Relaxed structures: MgCdSn2O6

In MgCdSn2O6, one Sn atom in 8 (site 2 of 2) was replaced by V or Sb. All runs used one cell of 40 atoms, in which the atoms and the lattice relaxed.

V substituting for Sn (site 2 of 2) in MgCdSn2O6 (R3), 1 in 8, spin-polarized, relaxed in PBE (VASP):
{"group": "R3", "cell": {"a": 10.852, "c": 14.617}, "sites": [["Cd", "3a", 0, 0, 0.3703], ["Cd", "9b", 0.0028, 0.4998, 0.3711], ["Mg", "3a", 0, 0, 0.6461], ["Mg", "9b", 0.0042, 0.5014, 0.6423], ["O", "9b", 0.0124, 0.3347, 0.5779], ["O", "9b", 0.0142, 0.8332, 0.5777], ["O", "9b", 0.0325, 0.6796, 0.0839], ["O", "9b", 0.0335, 0.1802, 0.0842], ["O", "9b", 0.1443, 0.4656, 0.0845], ["O", "9b", 0.1468, 0.0192, 0.7527], ["O", "9b", 0.1584, 0.1554, 0.2433], ["O", "9b", 0.1609, 0.1551, 0.9053], ["Sn", "3a", 0, 0, 0.1531], ["Sn", "9b", 0.1669, 0.8328, 0.1845], ["Sn", "9b", 0.1689, 0.3384, 0.4863], ["V", "3a", 0, 0, 0.8499]]}

Sb substituting for Sn (site 2 of 2) in MgCdSn2O6 (R3), 1 in 8, relaxed in PBE (VASP):
{"group": "R3", "cell": {"a": 10.946, "c": 14.684}, "sites": [["Cd", "3a", 0, 0, 0.3688], ["Cd", "9b", 0.1665, 0.8328, 0.7042], ["Mg", "3a", 0, 0, 0.639], ["Mg", "9b", 0.1651, 0.334, 0.9766], ["O", "9b", 0.0117, 0.8337, 0.5777], ["O", "9b", 0.0127, 0.334, 0.5773], ["O", "9b", 0.0336, 0.6796, 0.0844], ["O", "9b", 0.034, 0.1803, 0.084], ["O", "9b", 0.1463, 0.4657, 0.0842], ["O", "9b", 0.1506, 0.0202, 0.7529], ["O", "9b", 0.1573, 0.1543, 0.2431], ["O", "9b", 0.1688, 0.6746, 0.5749], ["Sb", "3a", 0, 0, 0.8482], ["Sn", "3a", 0, 0, 0.1526], ["Sn", "9b", 0.0012, 0.5007, 0.8513], ["Sn", "9b", 0.0026, 0.5011, 0.1531]]}
